Relaxed structures: VSi5C6

The amount of Sb in VSi5C6 was varied, by putting it in place of one Si atom (site 3 of 3) in cells of 24 and 12 atoms. In each cell the atoms and the lattice relaxed.

Sb substituting for Si (site 3 of 3) in VSi5C6 (P-4m2), 10% Sb, spin-polarized, relaxed in PBEsol (VASP):
{"group": "I-42m", "cell": {"a": 4.436, "c": 26.636}, "sites": [["C", "8i", 0.2299, 0.2299, 0.5455], ["C", "8i", 0.2466, 0.2466, 0.8745], ["C", "8i", 0.2489, 0.2489, 0.7063], ["Sb", "2a", 0, 0, 0], ["Si", "2b", 0, 0, 0.5], ["Si", "4e", 0, 0, 0.1686], ["Si", "4e", 0, 0, 0.3321], ["Si", "8h", 0, 0.5, 0.0869], ["V", "4d", 0, 0.5, 0.25]]}

Sb substituting for Si (site 3 of 3) in VSi5C6 (P-4m2), 20% Sb, relaxed in PBEsol (VASP):
12
Lattice="0 3.1685 0 0 0 3.1685 13.597 0 0" pbc="T T T"
V 0 0 0
Si 4.297 0 0
Si 9.3 0 0
C 3.291 1.584 0
C 8.21 1.584 0
C 12.446 1.584 0
C 1.151 0 1.584
C 5.387 0 1.584
C 10.306 0 1.584
Si 2.152 1.584 1.584
Sb 6.798 1.584 1.584
Si 11.445 1.584 1.584
